Trigonal In3Ga2BP6 from first principles

In3Ga2BP6 was derived from In3Ga2BAs6 (P3m1; itself made from GaAs by substitution) by replacing As by P.

r2SCAN: meta-GGA DFT (VASP), gave the structure
HSE06: hybrid DFT (VASP), at the r2SCAN geometry
PBEsol: plane-wave DFT (VASP), relaxed for itself

Computing times, on virtual CPUs of a shared Intel Xeon server
Method | k-points | One run
r2SCAN (VASP) | 8×8×2 | 5.3 min on 2 CPUs
PBEsol (VASP) | 8×8×2 | 4.5 min on 1 CPU
r2SCAN0 (VASP) | 4×4×1 | 3 min on 8 CPUs
HSE06 (VASP) | 4×4×1 | 3.1 min on 8 CPUs
One run is the wall time to compute the 12-atom cell from scratch, at fixed geometry with those k-points, plus any analysis of its bands, orbitals and charges, which differs between methods.

A machine-learned potential finds that this structure, once disturbed, distorts and gains at least 43 meV per atom. The formation energy's elemental references include orthorhombic P.

The crystal is trigonal (P3m1). Its primitive cell in fractional coordinates:
a, b, c = 3.921, 3.921, 19.417 Å; α, β, γ = 90°, 90°, 120°
B 0.6667 0.3333 0.8308
Ga 0.6667 0.3333 0.3262
Ga 0.3333 0.6667 0.1655
P 0 0 0.862
P 0.6667 0.3333 0.731
P 0.3333 0.6667 0.5494
P 0 0 0.3661
P 0.6667 0.3333 0.2051
P 0.3333 0.6667 0.0451
In 0 0 0.993
In 0.3333 0.6667 0.6789
In 0 0 0.4969

In has 4 P at 2.48 to 2.54 Å; Ga has 4 P at 2.34 to 2.39 Å; B has 4 P at 1.94 to 2.34 Å.

Property | Method and value
Band gap (eV) | r2SCAN gives 0.15, HSE06 gives 0.63, PBEsol gives 0.00
Formation energy (eV/atom) | r2SCAN gives −0.211, PBEsol gives −0.092
Volume per atom (Å³) | r2SCAN gives 21.55, PBEsol gives 21.26

The r2SCAN gap is so narrow that the bands may be crossed or inverted. r2SCAN0 typically makes a semiconductor's gap 0.7 eV too wide. The hybrid r2SCAN0 in the program VASP disagrees on the band gap, giving 1.42 eV.

At 0 K, the machine-learned potential PET-OMAD-S finds no imaginary vibration in a supercell of 48 atoms.